Relaxed structures: Ga5N3PAs

In Ga5N3PAs, every Ga atom was replaced by Al or In. Each began in the structure of Ga5N3PAs, and the atoms and the lattice relaxed within its symmetry.

Ga5N3PAs (R3m), relaxed in PBEsol (VASP):
{"group": "R3m", "cell": {"a": 3.458, "c": 43.354}, "sites": [["As", "3a", 0, 0, 0.4431], ["Ga", "3a", 0, 0, 0.2131], ["Ga", "3a", 0, 0, 0.3864], ["Ga", "3a", 0, 0, 0.6043], ["Ga", "3a", 0, 0, 0.8036], ["Ga", "3a", 0, 0, 0.9954], ["N", "3a", 0, 0, 0.0406], ["N", "3a", 0, 0, 0.2579], ["N", "3a", 0, 0, 0.6492], ["P", "3a", 0, 0, 0.8564]]}

Al5N3PAs (R3m), relaxed in PBEsol (VASP):
{"group": "R3m", "cell": {"a": 3.325, "c": 43.872}, "sites": [["Al", "3a", 0, 0, 0.0053], ["Al", "3a", 0, 0, 0.1951], ["Al", "3a", 0, 0, 0.3944], ["Al", "3a", 0, 0, 0.6164], ["Al", "3a", 0, 0, 0.7832], ["As", "3a", 0, 0, 0.56], ["N", "3a", 0, 0, 0.351], ["N", "3a", 0, 0, 0.7401], ["N", "3a", 0, 0, 0.9615], ["P", "3a", 0, 0, 0.143]]}

In5N3PAs (R3m), relaxed in r2SCAN (VASP):
{"group": "R3m", "cell": {"a": 3.787, "c": 47.549}, "sites": [["As", "3a", 0, 0, 0.557], ["In", "3a", 0, 0, 0.0045], ["In", "3a", 0, 0, 0.1968], ["In", "3a", 0, 0, 0.3959], ["In", "3a", 0, 0, 0.6129], ["In", "3a", 0, 0, 0.7875], ["N", "3a", 0, 0, 0.3503], ["N", "3a", 0, 0, 0.7421], ["N", "3a", 0, 0, 0.9586], ["P", "3a", 0, 0, 0.1444]]}

In5N3PAs (R3m), relaxed in PBEsol (VASP):
{"group": "R3m", "cell": {"a": 3.764, "c": 47.579}, "sites": [["As", "3a", 0, 0, 0.5573], ["In", "3a", 0, 0, 0.0046], ["In", "3a", 0, 0, 0.1964], ["In", "3a", 0, 0, 0.3958], ["In", "3a", 0, 0, 0.6133], ["In", "3a", 0, 0, 0.7872], ["N", "3a", 0, 0, 0.3503], ["N", "3a", 0, 0, 0.742], ["N", "3a", 0, 0, 0.9587], ["P", "3a", 0, 0, 0.1444]]}

Al5N3PAs (R3m), held on the lattice of Ga5N3PAs, relaxed in r2SCAN (VASP):
{"group": "R3m", "cell": {"a": 3.473, "c": 43.303}, "sites": [["Al", "3a", 0, 0, 0.0047], ["Al", "3a", 0, 0, 0.197], ["Al", "3a", 0, 0, 0.3949], ["Al", "3a", 0, 0, 0.6148], ["Al", "3a", 0, 0, 0.7852], ["As", "3a", 0, 0, 0.5578], ["N", "3a", 0, 0, 0.351], ["N", "3a", 0, 0, 0.7412], ["N", "3a", 0, 0, 0.9606], ["P", "3a", 0, 0, 0.1428]]}

Al5N3PAs (R3m), held on the lattice of Ga5N3PAs, relaxed in PBEsol (VASP):
{"group": "R3m", "cell": {"a": 3.458, "c": 43.355}, "sites": [["Al", "3a", 0, 0, 0.2153], ["Al", "3a", 0, 0, 0.3845], ["Al", "3a", 0, 0, 0.6051], ["Al", "3a", 0, 0, 0.8034], ["Al", "3a", 0, 0, 0.995], ["As", "3a", 0, 0, 0.4417], ["N", "3a", 0, 0, 0.0392], ["N", "3a", 0, 0, 0.2593], ["N", "3a", 0, 0, 0.6491], ["P", "3a", 0, 0, 0.8573]]}
